Relaxed structures: Hf3Se4Te2

In Hf3Se4Te2, one Te atom in 8 was replaced by S, As or Br. All runs used one cell of 36 atoms, in which the atoms and the lattice relaxed.

Hf3Se4Te2 (P-3m1), relaxed in PBE+D3(BJ) (VASP):
{"group": "P-3m1", "cell": {"a": 3.756, "c": 18.845}, "sites": [["Hf", "1a", 0, 0, 0], ["Hf", "2c", 0, 0, 0.3397], ["Se", "2d", "1/3", "2/3", 0.4227], ["Se", "2d", "1/3", "2/3", 0.7438], ["Te", "2d", "1/3", "2/3", 0.0983]]}

S substituting for Te in Hf3Se4Te2 (P-3m1), 1 in 8, relaxed in PBE+D3(BJ) (VASP):
{"group": "P3m1", "cell": {"a": 7.483, "c": 18.833}, "sites": [["Hf", "1b", "1/3", "2/3", 0.0016], ["Hf", "1b", "1/3", "2/3", 0.3385], ["Hf", "1b", "1/3", "2/3", 0.6607], ["Hf", "3d", 0.325, 0.1625, 0.0034], ["Hf", "3d", 0.3331, 0.1665, 0.3395], ["Hf", "3d", 0.3335, 0.1667, 0.6606], ["S", "1a", 0, 0, 0.0759], ["Se", "1a", 0, 0, 0.423], ["Se", "1a", 0, 0, 0.7446], ["Se", "1c", "2/3", "1/3", 0.2559], ["Se", "1c", "2/3", "1/3", 0.5772], ["Se", "3d", 0.0008, 0.5004, 0.4224], ["Se", "3d", 0.1659, 0.3319, 0.2552], ["Se", "3d", 0.1666, 0.3333, 0.5773], ["Se", "3d", 0.5001, 0.0001, 0.7445], ["Te", "1c", "2/3", "1/3", 0.9054], ["Te", "3d", 0.1674, 0.3349, 0.9024], ["Te", "3d", 0.5003, 0.0006, 0.1006]]}

As substituting for Te in Hf3Se4Te2 (P-3m1), 1 in 8, relaxed in PBE+D3(BJ) (VASP):
{"group": "P3m1", "cell": {"a": 7.49, "c": 18.788}, "sites": [["As", "1a", 0, 0, 0.0881], ["Hf", "1b", "1/3", "2/3", 0.0013], ["Hf", "1b", "1/3", "2/3", 0.3376], ["Hf", "1b", "1/3", "2/3", 0.6604], ["Hf", "3d", 0.3235, 0.1618, 0.0042], ["Hf", "3d", 0.333, 0.1665, 0.3387], ["Hf", "3d", 0.3334, 0.1667, 0.6602], ["Se", "1a", 0, 0, 0.4224], ["Se", "1a", 0, 0, 0.7443], ["Se", "1c", "2/3", "1/3", 0.2551], ["Se", "1c", "2/3", "1/3", 0.5767], ["Se", "3d", 0.001, 0.5005, 0.4218], ["Se", "3d", 0.1657, 0.3314, 0.2543], ["Se", "3d", 0.1666, 0.3332, 0.5767], ["Se", "3d", 0.5001, 0.0001, 0.7441], ["Te", "1c", "2/3", "1/3", 0.9055], ["Te", "3d", 0.0006, 0.5003, 0.1007], ["Te", "3d", 0.1674, 0.3348, 0.9021]]}

Br substituting for Te in Hf3Se4Te2 (P-3m1), 1 in 8, relaxed in PBE+D3(BJ) (VASP):
{"group": "P3m1", "cell": {"a": 7.495, "c": 18.818}, "sites": [["Br", "1a", 0, 0, 0.0877], ["Hf", "1b", "1/3", "2/3", 0.0008], ["Hf", "1b", "1/3", "2/3", 0.3391], ["Hf", "1b", "1/3", "2/3", 0.6609], ["Hf", "3d", 0.3333, 0.1666, 0.6609], ["Hf", "3d", 0.3333, 0.1667, 0.3399], ["Hf", "3d", 0.3386, 0.1693, 0.9996], ["Se", "1a", 0, 0, 0.4232], ["Se", "1a", 0, 0, 0.7448], ["Se", "1c", "2/3", "1/3", 0.256], ["Se", "1c", "2/3", "1/3", 0.5777], ["Se", "3d", 0, 0.5, 0.7449], ["Se", "3d", 0.0007, 0.5003, 0.4228], ["Se", "3d", 0.1663, 0.3325, 0.2556], ["Se", "3d", 0.1667, 0.3334, 0.5777], ["Te", "1c", "2/3", "1/3", 0.9008], ["Te", "3d", 0.1662, 0.3324, 0.9024], ["Te", "3d", 0.5008, 0.0015, 0.0993]]}
